Relaxed structures: HfMoN2

In HfMoN2, every Mo atom was replaced by Zr, Nb, Ta or W. Each began in the structure of HfMoN2, and the atoms and the lattice relaxed within its symmetry.

HfZrN2 (C2/m), relaxed in PBEsol (VASP):
{"group": "C2/m", "cell": {"a": 12.502, "b": 3.139, "c": 7.835, "beta": 110.09}, "sites": [["Hf", "2c", 0, 0, 0.5], ["Hf", "4i", 0.1661, 0, 0.3326], ["N", "4i", 0.0242, 0, 0.7993], ["N", "4i", 0.139, 0.5, 0.5244], ["N", "4i", 0.1932, 0.5, 0.1455], ["Zr", "2b", 0, 0.5, 0], ["Zr", "4i", 0.167, 0.5, 0.8341]]}

HfNbN2 (C2/m), relaxed in PBEsol (VASP):
{"group": "C2/m", "cell": {"a": 12.604, "b": 3.006, "c": 7.745, "beta": 113.62}, "sites": [["Hf", "2c", 0, 0, 0.5], ["Hf", "4i", 0.1616, 0, 0.3256], ["N", "4i", 0.0329, 0, 0.8083], ["N", "4i", 0.1399, 0.5, 0.5291], ["N", "4i", 0.1932, 0.5, 0.1395], ["Nb", "2b", 0, 0.5, 0], ["Nb", "4i", 0.1726, 0.5, 0.8445]]}

HfTaN2 (C2/m), relaxed in PBEsol (VASP):
{"group": "C2/m", "cell": {"a": 12.667, "b": 2.987, "c": 7.758, "beta": 114.02}, "sites": [["Hf", "2c", 0, 0, 0.5], ["Hf", "4i", 0.162, 0, 0.3278], ["N", "4i", 0.0343, 0, 0.8103], ["N", "4i", 0.1405, 0.5, 0.5327], ["N", "4i", 0.1927, 0.5, 0.1369], ["Ta", "2b", 0, 0.5, 0], ["Ta", "4i", 0.1722, 0.5, 0.8425]]}

HfTaN2 (C2/m), held on the lattice of HfMoN2, relaxed in PBEsol (VASP):
{"group": "C2/m", "cell": {"a": 12.455, "b": 2.985, "c": 7.642, "beta": 114.95}, "sites": [["Hf", "2c", 0, 0, 0.5], ["Hf", "4i", 0.1622, 0, 0.3279], ["N", "4i", 0.0349, 0, 0.8124], ["N", "4i", 0.1395, 0.5, 0.5303], ["N", "4i", 0.194, 0.5, 0.1392], ["Ta", "2b", 0, 0.5, 0], ["Ta", "4i", 0.1718, 0.5, 0.8415]]}
